Relaxed structures: InN

In InN, every In atom was replaced by B, Al, Sc or Ga. Each began in the structure of InN, and the atoms and the lattice relaxed within its symmetry.

InN (P63mc), relaxed in PBE (VASP):
{"group": "P6_3mc", "cell": {"a": 3.583, "c": 5.791}, "sites": [["In", "2b", "1/3", "2/3", 0.0006], ["N", "2b", "1/3", "2/3", 0.3794]]}

InN (P63mc), relaxed in RPBE (GPAW):
{"group": "P6_3mc", "cell": {"a": 3.604, "c": 5.827}, "sites": [["In", "2b", "1/3", "2/3", 0.0006], ["N", "2b", "1/3", "2/3", 0.3794]]}

BN (P63mc), relaxed in PBE (VASP):
{"group": "P6_3mc", "cell": {"a": 2.555, "c": 4.225}, "sites": [["B", "2b", "1/3", "2/3", 0.0027], ["N", "2b", "1/3", "2/3", 0.3773]]}

ScN (P63/mmc), relaxed in RPBE (SIESTA):
{"group": "P6_3/mmc", "cell": {"a": 3.755, "c": 4.541}, "sites": [["N", "2c", "1/3", "2/3", 0.25], ["Sc", "2d", "1/3", "2/3", 0.75]]}

GaN (P63mc), relaxed in RPBE (GPAW):
{"group": "P6_3mc", "cell": {"a": 3.279, "c": 5.331}, "sites": [["Ga", "2b", "1/3", "2/3", 0.0014], ["N", "2b", "1/3", "2/3", 0.3786]]}

ScN (P63mc), held on the lattice of InN, relaxed in PBE (VASP):
{"group": "P6_3mc", "cell": {"a": 3.583, "c": 5.791}, "sites": [["N", "2b", "1/3", "2/3", 0.3823], ["Sc", "2b", "1/3", "2/3", 0.9977]]}

ScN (P63mc), held on the lattice of InN, relaxed in RPBE (SIESTA):
{"group": "P6_3mc", "cell": {"a": 3.638, "c": 5.883}, "sites": [["N", "2b", "1/3", "2/3", 0.3828], ["Sc", "2b", "1/3", "2/3", 0.9972]]}
